Relaxed structures: Ti2TaMn3

Films of Ti2TaMn3 with (110) faces were cut to different thicknesses. Each has the bulk's composition, and bare surfaces. The in-plane lattice was held at the bulk's, and all atoms relaxed.

The (110) surface of Ti2TaMn3 (P4/mmm), 4.2 Å film, relaxed in r2SCAN (VASP) (doubtful: a missing or small moment may come from starting with too little spin, or none):
12
Lattice="8.9611 0 0 0 4.2408 0 0 0 15.1025" pbc="T T F"
Ti 2.837 2.12 6.401
Ti 6.124 2.12 6.401
Ta 0 2.12 6.459
Mn 1.469 0 6.684
Mn 7.492 0 6.684
Mn 4.481 0 7.075
Mn 4.481 2.12 8.027
Mn 1.469 2.12 8.418
Mn 7.492 2.12 8.418
Ta 0 0 8.644
Ti 2.837 0 8.702
Ti 6.124 0 8.702

The (110) surface of Ti2TaMn3 (P4/mmm), 4.2 Å film, relaxed in PBEsol (VASP):
12
Lattice="8.8928 0 0 0 4.205 0 0 0 15.1025" pbc="T T F"
Ti 2.837 2.103 6.415
Ti 6.055 2.103 6.415
Ta 0 2.103 6.459
Mn 1.47 0 6.703
Mn 7.423 0 6.703
Mn 4.446 0 7.052
Mn 4.446 2.103 8.051
Mn 1.47 2.103 8.399
Mn 7.423 2.103 8.399
Ta 0 0 8.643
Ti 2.837 0 8.688
Ti 6.055 0 8.688

The (110) surface of Ti2TaMn3 (P4/mmm), 6.3 Å film, spin-polarized, relaxed in r2SCAN (VASP) (doubtful):
18
Lattice="8.9611 0 0 0 4.2408 0 0 0 17.205" pbc="T T F"
Ta 0 2.12 6.319
Ti 2.985 2.12 6.312
Ti 5.976 2.12 6.312
Mn 1.487 0 6.509
Mn 4.481 0 6.508
Mn 7.475 0 6.509
Ta 0 0 8.603
Ti 2.988 0 8.603
Ti 5.973 0 8.603
Mn 1.49 2.12 8.603
Mn 4.481 2.12 8.603
Mn 7.471 2.12 8.603
Mn 1.487 0 10.696
Mn 4.481 0 10.697
Mn 7.475 0 10.696
Ta 0 2.12 10.886
Ti 2.985 2.12 10.893
Ti 5.976 2.12 10.893

The (110) surface of Ti2TaMn3 (P4/mmm), 6.3 Å film, spin-polarized, relaxed in PBEsol (VASP):
18
Lattice="8.8928 0 0 0 4.205 0 0 0 17.205" pbc="T T F"
Ta 0 2.103 6.441
Ti 2.962 2.103 6.487
Ti 5.931 2.103 6.487
Mn 1.489 0 6.582
Mn 4.446 0 6.61
Mn 7.404 0 6.582
Ta 0 0 8.603
Ti 2.978 0 8.603
Ti 5.915 0 8.603
Mn 1.485 2.103 8.603
Mn 4.446 2.103 8.603
Mn 7.408 2.103 8.603
Mn 1.489 0 10.623
Mn 4.446 0 10.595
Mn 7.404 0 10.623
Ti 2.962 2.103 10.718
Ti 5.931 2.103 10.718
Ta 0 2.103 10.764

The (110) surface of Ti2TaMn3 (P4/mmm), 8.4 Å film, spin-polarized, relaxed in r2SCAN (VASP) (doubtful):
24
Lattice="8.9611 0 0 0 4.2408 0 0 0 19.3075" pbc="T T F"
Ti 2.965 2.12 6.245
Ti 5.996 2.12 6.245
Ta 0 2.12 6.326
Mn 1.507 0 6.438
Mn 7.454 0 6.438
Mn 4.481 0 6.486
Mn 1.494 2.12 8.519
Mn 4.481 2.12 8.458
Mn 7.467 2.12 8.519
Ta 0 0 8.587
Ti 2.954 0 8.599
Ti 6.007 0 8.599
Ta 0 2.12 10.721
Ti 2.954 2.12 10.709
Ti 6.007 2.12 10.709
Mn 1.494 0 10.788
Mn 4.481 0 10.849
Mn 7.467 0 10.788
Mn 4.481 2.12 12.822
Mn 1.507 2.12 12.869
Mn 7.454 2.12 12.869
Ta 0 0 12.981
Ti 2.965 0 13.063
Ti 5.996 0 13.063

The (110) surface of Ti2TaMn3 (P4/mmm), 8.4 Å film, spin-polarized, relaxed in PBEsol (VASP):
24
Lattice="8.8928 0 0 0 4.205 0 0 0 19.3075" pbc="T T F"
Ta 0 2.103 6.444
Ti 2.955 2.103 6.526
Ti 5.938 2.103 6.526
Mn 1.493 0 6.594
Mn 4.446 0 6.638
Mn 7.4 0 6.594
Ta 0 0 8.596
Ti 2.984 0 8.63
Ti 5.909 0 8.63
Mn 1.492 2.103 8.561
Mn 4.446 2.103 8.561
Mn 7.401 2.103 8.561
Mn 1.492 0 10.746
Mn 4.446 0 10.746
Mn 7.401 0 10.746
Ta 0 2.103 10.712
Ti 2.984 2.103 10.678
Ti 5.909 2.103 10.678
Mn 1.493 2.103 12.714
Mn 4.446 2.103 12.669
Mn 7.4 2.103 12.714
Ti 2.955 0 12.781
Ti 5.938 0 12.781
Ta 0 0 12.863
